Relaxed structures: Hf2ZrSnSe8

In Hf2ZrSnSe8, every Sn atom was replaced by Ti or Pb. Each began in the structure of Hf2ZrSnSe8, and the atoms and the lattice relaxed within its symmetry.

Hf2ZrTiSe8 (P3m1), relaxed in HSE06+D3(BJ) (our DFT code):
{"group": "P3m1", "cell": {"a": 3.663, "c": 23.754}, "sites": [["Hf", "1a", 0, 0, 0.4966], ["Hf", "1a", 0, 0, 0.7503], ["Se", "1b", "1/3", "2/3", 0.0709], ["Se", "1b", "1/3", "2/3", 0.3105], ["Se", "1b", "1/3", "2/3", 0.5635], ["Se", "1b", "1/3", "2/3", 0.8172], ["Se", "1c", "2/3", "1/3", 0.1888], ["Se", "1c", "2/3", "1/3", 0.4298], ["Se", "1c", "2/3", "1/3", 0.6835], ["Se", "1c", "2/3", "1/3", 0.936], ["Ti", "1a", 0, 0, 0.2497], ["Zr", "1a", 0, 0, 0.0034]]}

Hf2ZrPbSe8 (P3m1), relaxed in rVV10 (our DFT code):
{"group": "P3m1", "cell": {"a": 3.854, "c": 24.897}, "sites": [["Hf", "1a", 0, 0, 0.5034], ["Hf", "1a", 0, 0, 0.7501], ["Pb", "1a", 0, 0, 0.2497], ["Se", "1b", "1/3", "2/3", 0.0605], ["Se", "1b", "1/3", "2/3", 0.321], ["Se", "1b", "1/3", "2/3", 0.5662], ["Se", "1b", "1/3", "2/3", 0.8128], ["Se", "1c", "2/3", "1/3", 0.1784], ["Se", "1c", "2/3", "1/3", 0.4407], ["Se", "1c", "2/3", "1/3", 0.6874], ["Se", "1c", "2/3", "1/3", 0.9332], ["Zr", "1a", 0, 0, 0.9968]]}

Hf2ZrPbSe8 (P3m1), relaxed in vdW-DF2 (VASP):
{"group": "P3m1", "cell": {"a": 3.95, "c": 26.041}, "sites": [["Hf", "1a", 0, 0, 0.5047], ["Hf", "1a", 0, 0, 0.7499], ["Pb", "1a", 0, 0, 0.2499], ["Se", "1b", "1/3", "2/3", 0.0561], ["Se", "1b", "1/3", "2/3", 0.3197], ["Se", "1b", "1/3", "2/3", 0.5642], ["Se", "1b", "1/3", "2/3", 0.8095], ["Se", "1c", "2/3", "1/3", 0.1801], ["Se", "1c", "2/3", "1/3", 0.4451], ["Se", "1c", "2/3", "1/3", 0.6904], ["Se", "1c", "2/3", "1/3", 0.935], ["Zr", "1a", 0, 0, 0.9955]]}

Hf2ZrPbSe8 (P3m1), relaxed in HSE06+D3(BJ) (our DFT code):
{"group": "P3m1", "cell": {"a": 3.756, "c": 23.914}, "sites": [["Hf", "1a", 0, 0, 0.5017], ["Hf", "1a", 0, 0, 0.7504], ["Pb", "1a", 0, 0, 0.2495], ["Se", "1b", "1/3", "2/3", 0.0639], ["Se", "1b", "1/3", "2/3", 0.3196], ["Se", "1b", "1/3", "2/3", 0.5664], ["Se", "1b", "1/3", "2/3", 0.8151], ["Se", "1c", "2/3", "1/3", 0.1794], ["Se", "1c", "2/3", "1/3", 0.4368], ["Se", "1c", "2/3", "1/3", 0.6856], ["Se", "1c", "2/3", "1/3", 0.9332], ["Zr", "1a", 0, 0, 0.9984]]}
